Relaxed structures: Hf4Ti2Al3C3

One point defect at a time was put into Hf4Ti2Al3C3: C vacancy (site 1 of 2); Al vacancy (site 2 of 2); Al-on-Ti antisite. The perfect cell has 24 atoms. Its lattice was held, and the atoms relaxed.

Hf4Ti2Al3C3 (C2/c), relaxed in PBEsol:
{"group": "C2/c", "cell": {"a": 9.542, "b": 5.511, "c": 14.363, "beta": 102.79}, "sites": [["Al", "4e", 0, 0.1142, 0.25], ["Al", "8f", 0.1515, 0.4316, 0.7498], ["C", "4d", 0.25, 0.25, 0.5], ["C", "8f", 0.0816, 0.2551, 0], ["Hf", "8f", 0.1133, 0.0822, 0.5896], ["Hf", "8f", 0.2195, 0.0839, 0.9104], ["Ti", "8f", 0.0575, 0.4161, 0.4209]]}

A neutral C vacancy (site 1 of 2) in Hf4Ti2Al3C3 (C2/c), 24-atom cell, relaxed in r2SCAN:
{"group": "P-1", "cell": {"a": 5.544, "b": 5.544, "c": 14.423, "alpha": 90.02, "beta": 101.07, "gamma": 119.98}, "sites": [["Al", "2i", 0.0299, 0.579, 0.7496], ["Al", "2i", 0.3335, 0.2825, 0.7505], ["Al", "2i", 0.37, 0.1114, 0.25], ["C", "1d", 0.5, 0, 0], ["C", "2i", 0.1636, 0.8279, 0.5001], ["C", "2i", 0.1734, 0.3363, 0.0002], ["Hf", "2i", 0.096, 0.1252, 0.4087], ["Hf", "2i", 0.1052, 0.9684, 0.9098], ["Hf", "2i", 0.2257, 0.6966, 0.0896], ["Hf", "2i", 0.4406, 0.8118, 0.4099], ["Ti", "2i", 0.2051, 0.5278, 0.5821], ["Ti", "2i", 0.4474, 0.6415, 0.9206]]}

A neutral C vacancy (site 1 of 2) in Hf4Ti2Al3C3 (C2/c), 24-atom cell, relaxed in PBEsol:
{"group": "P-1", "cell": {"a": 5.51, "b": 5.51, "c": 14.363, "alpha": 78.94, "beta": 78.94, "gamma": 60.02}, "sites": [["Al", "2i", 0.1179, 0.8891, 0.2501], ["Al", "2i", 0.279, 0.4195, 0.7495], ["Al", "2i", 0.4184, 0.2803, 0.2497], ["C", "1d", 0.5, 0, 0], ["C", "2i", 0.1736, 0.6634, 0.0001], ["C", "2i", 0.3367, 0.8272, 0.4999], ["Hf", "2i", 0.0312, 0.1886, 0.4102], ["Hf", "2i", 0.136, 0.3034, 0.0895], ["Hf", "2i", 0.1952, 0.0315, 0.9102], ["Hf", "2i", 0.3113, 0.1267, 0.5906], ["Ti", "2i", 0.377, 0.5276, 0.418], ["Ti", "2i", 0.4735, 0.6416, 0.0792]]}

A neutral Al vacancy (site 2 of 2) in Hf4Ti2Al3C3 (C2/c), 24-atom cell, relaxed in r2SCAN:
23
Lattice="4.8007 -2.773 -0.0003 4.8007 2.773 -0.0003 -3.2027 0 14.0636" pbc="T T T"
Ti 3.975 -0.462 1.097
Hf 7.19 -0.453 1.21
Hf 0.786 -0.439 1.242
Al 3.971 -2.139 3.516
Al 2.532 0.403 3.516
Al 5.45 0.375 3.513
Hf 0.779 -0.468 5.79
Hf 7.191 -0.448 5.797
Ti 3.993 -0.461 5.963
C 2.4 -1.366 7.088
C 5.584 -1.38 7.069
C 3.983 1.367 7.087
Ti 2.341 0.493 8.137
Hf -0.8 0.424 8.34
Hf 5.631 0.476 8.349
Al 1.108 -0.333 10.55
Al 2.524 1.954 10.549
Hf 5.611 0.475 12.741
Hf -0.815 0.446 12.752
Ti 2.347 0.496 12.957
C -0.813 -1.368 14.012
C 2.363 -1.362 14.007
C 0.795 1.375 14.024

A neutral Al vacancy (site 2 of 2) in Hf4Ti2Al3C3 (C2/c), 24-atom cell, relaxed in PBEsol:
23
Lattice="4.7711 -2.7557 0.0002 4.7711 2.7557 0.0002 -3.1813 0 14.0062" pbc="T T T"
Ti 3.95 -0.458 1.084
Hf 0.782 -0.435 1.229
Hf 7.145 -0.449 1.206
Al 3.953 -2.131 3.502
Al 2.503 0.399 3.502
Al 5.417 0.387 3.5
Hf 0.772 -0.462 5.775
Hf 7.146 -0.442 5.779
Ti 3.967 -0.456 5.942
C 5.548 -1.369 7.04
C 2.383 -1.355 7.055
C 3.955 1.363 7.056
Ti 2.331 0.488 8.103
Hf -0.798 0.434 8.312
Hf 5.586 0.471 8.317
Al 1.14 -0.368 10.507
Al 2.509 1.939 10.506
Hf -0.809 0.453 12.695
Hf 5.571 0.468 12.691
Ti 2.342 0.491 12.906
C -0.806 -1.356 13.957
C 2.349 -1.352 13.955
C 0.791 1.365 13.968

A neutral Al-on-Ti antisite in Hf4Ti2Al3C3 (C2/c), 24-atom cell, relaxed in r2SCAN:
24
Lattice="4.8007 -2.773 -0.0003 4.8007 2.773 -0.0003 -3.2027 0 14.0636" pbc="T T T"
C 2.4 -1.386 0.001
C 5.585 -1.36 0.001
C 4.015 1.36 0.002
Ti 3.996 -0.464 1.13
Hf 0.8 -0.456 1.263
Hf 7.206 -0.464 1.264
Al 3.998 -2.163 3.506
Al 2.519 0.394 3.507
Al 5.476 0.394 3.503
Hf 0.793 -0.465 5.767
Hf 7.2 -0.456 5.765
Al 4.004 -0.466 5.941
C 2.392 -1.372 7.039
C 0.829 1.369 7.043
C 3.983 1.385 7.038
Ti 2.421 0.449 8.141
Hf -0.801 0.48 8.295
Hf 5.584 0.454 8.293
Al 0.948 -0.38 10.539
Al 3.849 -0.374 10.547
Al 2.399 2.136 10.534
Hf -0.806 0.464 12.797
Hf 5.598 0.458 12.796
Ti 2.4 0.464 12.948

A neutral Al-on-Ti antisite in Hf4Ti2Al3C3 (C2/c), 24-atom cell, relaxed in PBEsol:
24
Lattice="4.7711 -2.7557 0.0002 4.7711 2.7557 0.0002 -3.1813 0 14.0062" pbc="T T T"
C 2.385 -1.377 0
C 5.55 -1.35 0.001
C 3.991 1.35 0.001
Ti 3.97 -0.462 1.121
Hf 0.795 -0.452 1.254
Hf 7.162 -0.461 1.255
Al 3.973 -2.16 3.488
Al 2.494 0.397 3.489
Al 5.452 0.396 3.485
Hf 0.788 -0.463 5.75
Hf 7.157 -0.452 5.749
Al 3.983 -0.464 5.917
C 2.377 -1.363 7.013
C 0.827 1.359 7.019
C 3.959 1.378 7.013
Ti 2.407 0.446 8.107
Hf -0.795 0.477 8.26
Hf 5.55 0.451 8.259
Al 0.938 -0.381 10.498
Al 3.832 -0.375 10.505
Al 2.385 2.13 10.493
Hf -0.8 0.461 12.747
Hf 5.565 0.454 12.748
Ti 2.388 0.461 12.899
